Relaxed structures: SnSi2Ge3

Biaxial strain was applied to SnSi2Ge3 in the (001) plane. Positive strain is tensile. The atoms and the rest of the lattice relaxed, so that the only stress is the imposed one.

SnSi2Ge3 (I-4m2), +1% biaxial strain in the (001) plane, relaxed in PBEsol (VASP):
{"group": "I-4m2", "cell": {"a": 4.085, "c": 17.057}, "sites": [["Ge", "2c", 0, 0.5, 0.25], ["Ge", "4f", 0, 0.5, 0.5942], ["Si", "4e", 0, 0, 0.1716], ["Sn", "2b", 0, 0, 0.5]]}

SnSi2Ge3 (I-4m2), +2% biaxial strain in the (001) plane, relaxed in PBEsol (VASP):
{"group": "I-4m2", "cell": {"a": 4.125, "c": 16.912}, "sites": [["Ge", "2c", 0, 0.5, 0.25], ["Ge", "4f", 0, 0.5, 0.5942], ["Si", "4e", 0, 0, 0.1716], ["Sn", "2b", 0, 0, 0.5]]}

SnSi2Ge3 (I-4m2), +3% biaxial strain in the (001) plane, relaxed in PBEsol (VASP):
{"group": "I-4m2", "cell": {"a": 4.166, "c": 16.753}, "sites": [["Ge", "2c", 0, 0.5, 0.25], ["Ge", "4f", 0, 0.5, 0.5943], ["Si", "4e", 0, 0, 0.1717], ["Sn", "2b", 0, 0, 0.5]]}

SnSi2Ge3 (I-4m2), +3% biaxial strain in the (001) plane, other dimensions held, relaxed in PBEsol (VASP):
{"group": "I-4m2", "cell": {"a": 4.166, "c": 17.197}, "sites": [["Ge", "2c", 0, 0.5, 0.25], ["Ge", "4f", 0, 0.5, 0.594], ["Si", "4e", 0, 0, 0.1715], ["Sn", "2b", 0, 0, 0.5]]}
